Relaxed structures from a DFT study of InGaZnO4 (R3m) with W on 11.1% of the Zn sites (1.4×10²¹ cm⁻³); crystal with Ga and Zn in separate layers, periodic array of neutral dopants, at the undoped r2SCAN lattice

They can include metastable forms, forms that only their symmetry keeps from distorting, and reference structures, such as a clean host or a free molecule. Many lattices were held, and may come from another functional.

A doped cell (9 Ga, 9 In, 36 O, 1 W and 8 Zn atoms), relaxed in r2SCAN on the undoped crystal's lattice:
63
Lattice="-4.966 8.6013 0 9.932 0 0 4.966 -0.9557 -8.5883" pbc="T T T"
Zn 1.645 4.783 -8.543
Zn 8.286 4.783 -8.543
W 4.966 4.978 -8.453
O 4.966 6.806 -8.419
O 3.427 3.807 -8.067
O 6.505 3.807 -8.067
O 4.966 0.947 -8.036
O 8.262 0.991 -8.037
O 11.602 0.991 -8.037
O 9.932 3.808 -8.048
O 1.658 6.698 -8.036
O 8.274 6.698 -8.036
O 4.966 4.864 -6.284
O 1.671 4.76 -6.157
O 8.261 4.76 -6.157
O 3.375 7.618 -6.169
O 6.557 7.618 -6.169
Ga 4.966 0.948 -6.07
Ga 8.285 0.95 -6.062
Ga 11.579 0.95 -6.062
O 3.301 1.906 -6.084
O 6.631 1.906 -6.084
O 9.932 1.911 -6.084
Ga 9.932 3.816 -6.062
Ga 1.671 6.684 -6.06
Ga 8.261 6.684 -6.06
O 0 7.629 -6.074
Ga 3.303 3.802 -5.988
Ga 6.629 3.802 -5.988
Ga 4.966 6.719 -5.823
O 1.647 0.917 -4.124
O 8.285 0.917 -4.124
O 4.966 0.964 -4.129
O 0 3.858 -4.117
O 3.36 3.866 -4.085
O 6.572 3.866 -4.085
O -1.684 6.682 -4.115
O 1.684 6.682 -4.115
O 4.966 6.645 -3.98
In 3.309 1.911 -3.071
In 6.623 1.911 -3.071
In 9.932 1.907 -3.074
In 0 7.66 -3.086
In 1.663 4.781 -3.02
In 8.268 4.781 -3.02
In 3.301 7.649 -2.963
In 6.631 7.649 -2.963
In 4.966 4.76 -2.862
O 3.314 0.02 -2.009
O 6.618 0.02 -2.009
O 9.932 0.017 -1.96
O 4.966 2.818 -1.963
O 1.654 2.857 -2.009
O 8.277 2.857 -2.009
O 0 5.73 -1.924
O 3.279 5.732 -1.909
O 6.653 5.732 -1.909
Zn 3.192 0.104 -0.064
Zn 6.74 0.104 -0.064
Zn 1.636 2.823 -0.055
Zn 8.295 2.823 -0.055
Zn 4.966 2.856 -0.009
Zn 4.966 8.597 0

A doped cell (9 Ga, 9 In, 36 O, 1 W and 8 Zn atoms, net moment 2 μB), relaxed in r2SCAN on the undoped crystal's lattice:
63
Lattice="-4.966 8.6013 0 9.932 0 0 4.966 -0.9557 -8.5883" pbc="T T T"
W 4.965 4.788 -8.471
O 3.328 3.825 -8.115
O 6.603 3.827 -8.12
O 4.966 6.686 -8.103
O 4.966 0.956 -8.046
O 8.286 0.957 -8.034
O 11.579 0.957 -8.035
O 9.931 3.806 -8.038
O 1.656 6.701 -8.036
O 8.276 6.7 -8.036
O 4.967 4.78 -6.288
Ga 4.966 0.963 -6.07
Ga 8.28 0.959 -6.056
Ga 11.584 0.958 -6.056
O 3.305 1.93 -6.138
O 6.627 1.932 -6.142
O 9.933 1.914 -6.073
Ga 9.931 3.818 -6.056
O 1.67 4.765 -6.138
O 8.26 4.765 -6.137
Ga 1.656 6.692 -6.058
Ga 8.276 6.691 -6.059
O 3.326 7.64 -6.114
O 6.606 7.64 -6.115
O 0 7.65 -6.077
Ga 3.284 3.804 -5.971
Ga 6.647 3.804 -5.968
Ga 4.966 6.727 -5.96
O 1.671 0.949 -4.115
O 4.967 0.984 -4.13
O 8.26 0.95 -4.115
O 3.355 3.843 -4.084
O 6.577 3.842 -4.082
O 0 3.857 -4.106
O 4.966 6.642 -4.072
O -1.655 6.67 -4.108
O 1.654 6.669 -4.108
In 9.932 1.908 -3.059
In 0 7.667 -3.091
In 3.315 1.905 -3.022
In 6.616 1.905 -3.021
In 1.669 4.773 -3.034
In 8.264 4.773 -3.034
In 3.305 7.648 -3.019
In 6.627 7.648 -3.018
In 4.966 4.777 -2.917
O 3.329 -0.011 -1.983
O 6.604 -0.012 -1.983
O 9.931 0.003 -1.983
O 4.966 2.845 -1.956
O 1.653 2.869 -1.988
O 8.279 2.869 -1.988
O 0 5.746 -1.901
O 3.287 5.743 -1.95
O 6.646 5.743 -1.948
Zn 3.25 0.05 -0.039
Zn 6.682 0.049 -0.038
Zn 9.932 0.003 -0.021
Zn 1.668 2.785 -0.039
Zn 8.265 2.783 -0.04
Zn 4.966 2.857 -0.005
Zn 3.379 5.769 -0.005
Zn 6.551 5.77 -0.003
